Relaxed structures: CuS

A uniaxial stress strained CuS along [110]. Positive strain is tensile. The atoms and the rest of the lattice relaxed, so that the only stress is the imposed one.

CuS (P42/mmc), -1% uniaxial strain along [110], relaxed in PBE (VASP):
{"group": "Cccm", "cell": {"a": 4.901, "b": 4.995, "c": 6.001}, "sites": [["Cu", "4f", 0.25, 0.25, 0.5], ["S", "4b", 0, 0.5, 0.25]]}

CuS (P42/mmc), -0.5% uniaxial strain along [110], relaxed in PBE (VASP):
{"group": "Cccm", "cell": {"a": 4.926, "b": 4.973, "c": 5.999}, "sites": [["Cu", "4f", 0.25, 0.25, 0.5], ["S", "4b", 0, 0.5, 0.25]]}

CuS (P42/mmc), +0.5% uniaxial strain along [110], relaxed in PBE (VASP):
{"group": "Cccm", "cell": {"a": 4.929, "b": 4.975, "c": 5.997}, "sites": [["Cu", "4f", 0.25, 0.25, 0.5], ["S", "4b", 0, 0.5, 0.25]]}

CuS (P42/mmc), +1% uniaxial strain along [110], relaxed in PBE (VASP):
{"group": "Cccm", "cell": {"a": 4.906, "b": 5.0, "c": 5.996}, "sites": [["Cu", "4f", 0.25, 0.25, 0.5], ["S", "4b", 0, 0.5, 0.25]]}

CuS (P42/mmc), +1% uniaxial strain along [110], other dimensions held, relaxed in PBE (VASP):
{"group": "Cccm", "cell": {"a": 4.951, "b": 5.0, "c": 5.998}, "sites": [["Cu", "4f", 0.25, 0.25, 0.5], ["S", "4b", 0, 0.5, 0.25]]}
